Crystal record: Ta3Ti2W (Cmmm)

Ta3Ti2W was modelled from Nb5W (Cmmm) by replacing 60% of the Nb by Ta in an ordered pattern, then replacing Nb by Ti.

How was it computed?
The geometry is from r2SCAN (500 eV cutoff) under symmetry constraints. Values from the hybrid HSE06, PBEsol and the machine-learned potential PET-MAD-S 1.6 follow a separate relaxation.

Computing times, on virtual CPUs of a shared AMD EPYC server
Method | k-points | One run
r2SCAN | 9×9×12 | 1.8 min on 1 CPU
PBEsol | 9×9×12 | 2 min on 1 CPU
r2SCAN+SOC | 9×9×12 | 2.3 min on 2 CPUs
HSE06 | 7×7×10 | 2.3 min on 6 CPUs
PET-MAD-S 1.6 | n/a | under 1 s on 1 CPU
PBEsol+DMFT (w2dynamics) | 10×8×8 | not given
One run is the wall time to compute the 6-atom cell from scratch, at fixed geometry with those k-points, plus any analysis of its bands, orbitals and charges, which differs between methods. DMFT's k-points and times are for primitive cells, which can have fewer atoms, and one run covers its bands and all the iterations of its loop.

HSE06 tends to make a metal's bands too wide and its moments too large, so a GGA is often nearer to measurement. The density of states is a broadened average over interpolated bands, and can be 20% or more from the value at the Fermi level itself.

Where are the atoms?
data_Ta3Ti2W
_symmetry_space_group_name_H-M 'Cmmm'
_symmetry_Int_Tables_number 65
_cell_length_a 4.599
_cell_length_b 13.98
_cell_length_c 3.232
_cell_angle_alpha 90
_cell_angle_beta 90
_cell_angle_gamma 90
loop_
_atom_site_label
_atom_site_fract_x
_atom_site_fract_y
_atom_site_fract_z
Ta1 0 0 0
Ta2 0 0.343 0
Ti1 0 0.1741 0.5
W1 0 0.5 0.5

What does the calculation predict?
Formation energy (eV/atom): r2SCAN gives 0.016, HSE06 gives 0.025, PBEsol gives 0.009, PET-MAD-S 1.6 gives −0.002
Volume per atom (Å³): r2SCAN gives 17.32, HSE06 gives 17.36, PBEsol gives 16.87, PET-MAD-S 1.6 gives 17.38
Bulk modulus (GPa): HSE06 gives 181, PBEsol gives 181, PET-MAD-S 1.6 gives 134
Density of states at E_F (states/eV per atom): r2SCAN gives 1.18, HSE06 gives 0.92, PBEsol gives 1.29
Shear modulus (GPa): HSE06 gives 70, PBEsol gives 66, PET-MAD-S 1.6 gives 26
Debye temperature from elasticity (K): HSE06 gives 299, PBEsol gives 289, PET-MAD-S 1.6 gives 185

It has no band gap in r2SCAN, and the states at the Fermi level are mainly Ti d and Ta d. It has none in HSE06 either. Dynamical mean-field theory (PBEsol+DMFT in w2dynamics; U = 3.7 eV and J = 0.57 eV on Ti d) describes the paramagnet at 600 K. Such results depend on U and J. The paramagnet is a Fermi liquid. It has a mass enhancement of 1.1 and no large unscreened d moment.

What is known of its stability?
At 0 K, r2SCAN finds no imaginary vibration at the zone centre.